Relaxed structures: ZrSe2

The crystal structure of ZrSe2 was changed from P42/nmc to octahedral (1T), I41/amd, Fm-3m or trigonal prismatic (2H). The composition was held, and the atoms and the lattice relaxed within each structure's symmetry.

ZrSe2 (P42/nmc), unstable to distortion according to a learned potential, relaxed in r2SCAN+D3(BJ) (VASP):
{"group": "P4_2/nmc", "origin": 2, "cell": {"a": 4.615, "c": 6.686}, "sites": [["Se", "4d", 0.25, 0.25, 0.0482], ["Zr", "2b", 0.25, 0.75, 0.75]]}

ZrSe2 (I41/amd), relaxed in r2SCAN+D3(BJ) (VASP):
{"group": "I4_1/amd", "origin": 2, "cell": {"a": 5.319, "c": 11.13}, "sites": [["Se", "8e", 0, 0.25, 0.136], ["Zr", "4b", 0, 0.25, 0.375]]}

ZrSe2 (I41/amd), relaxed in PBE+D3(BJ) (VASP):
{"group": "I4_1/amd", "origin": 2, "cell": {"a": 5.309, "c": 10.766}, "sites": [["Se", "8e", 0, 0.25, 0.1275], ["Zr", "4b", 0, 0.25, 0.375]]}

ZrSe2 (Fm-3m), unstable to distortion according to a learned potential, relaxed in r2SCAN+D3(BJ) (VASP):
{"group": "Fm-3m", "cell": {"a": 6.551}, "sites": [["Se", "8c", 0.25, 0.25, 0.25], ["Zr", "4a", 0, 0, 0]]}

ZrSe2 (P63/mmc), relaxed in r2SCAN+D3(BJ) (VASP):
{"group": "P6_3/mmc", "cell": {"a": 3.692, "c": 13.014}, "sites": [["Se", "4f", "1/3", "2/3", 0.6215], ["Zr", "2c", "1/3", "2/3", 0.25]]}
